Relaxed structures: AlN

The crystal structure of AlN was changed from rocksalt to NiAs type, WC type or wurtzite. The composition was held, and the atoms and the lattice relaxed within each structure's symmetry.

AlN (P63/mmc), relaxed in PBEsol+D3 (SIESTA):
{"group": "P6_3/mmc", "cell": {"a": 2.833, "c": 4.861}, "sites": [["Al", "2a", 0, 0, 0], ["N", "2c", "1/3", "2/3", 0.25]]}

AlN (P-6m2), unstable to distortion according to a learned potential, relaxed in PBEsol+D3 (SIESTA):
{"group": "P-6m2", "cell": {"a": 2.819, "c": 2.576}, "sites": [["Al", "1a", 0, 0, 0], ["N", "1d", "1/3", "2/3", 0.5]]}
